Computed properties of CdHg4S5 (R3m)

CdHg4S5 was derived from CdZn4S5 (R3m; itself made from CdZn4Se5 by substitution) by replacing Zn by Hg.

Method
We optimised the atoms and lattice with plane-wave PBEsol, keeping the symmetry. For comparison we relaxed it with the machine-learned potential SevenNet-0.

Computing times, on virtual CPUs of a shared Intel Xeon (Granite Rapids) server
Method | k-points | One run
PBEsol | 7×7×7 | 4.1 min on 1 CPU
r2SCAN | 7×7×7 | 3.4 min on 1 CPU
SevenNet-0 | n/a | under 1 s on 1 CPU
One run is the wall time to compute the 10-atom cell from scratch, at fixed geometry with those k-points, plus any analysis of its bands, orbitals and charges, which differs between methods.

The formation energy's elemental references include the S8 molecule.

Structure
The crystal is trigonal (R3m). Its primitive cell in extended XYZ format, in Å:
10
Lattice="4.1501 0 0 -2.075 -3.5941 0 0 2.3961 -16.9129" pbc="T T T"
S 0 0 -2.518
S 0 -2.396 -5.907
S 2.075 -1.198 -9.301
S 0 0 -12.696
S 2.075 1.198 -16.098
Hg 0 -2.396 -3.365
Hg 2.075 -1.198 -6.757
Hg 0 0 -10.152
Hg 2.075 1.198 -13.551
Cd 2.075 -1.198 -16.904

Cd has 4 S at 2.53 Å; Hg has 4 S at 2.54 to 2.55 Å.

Properties
Property | Method and value
Formation energy (eV/atom) | PBEsol gives −0.288, SevenNet-0 gives −0.230
Volume per atom (Å³) | PBEsol gives 25.23, SevenNet-0 gives 26.96
Bulk modulus (GPa) | SevenNet-0 gives 46

It has no band gap in PBEsol. The force field Stillinger-Weber disagrees on the bulk modulus, giving 67 GPa.

Stability
At 0 K, SevenNet-0 finds no imaginary vibration in a supercell of 40 atoms.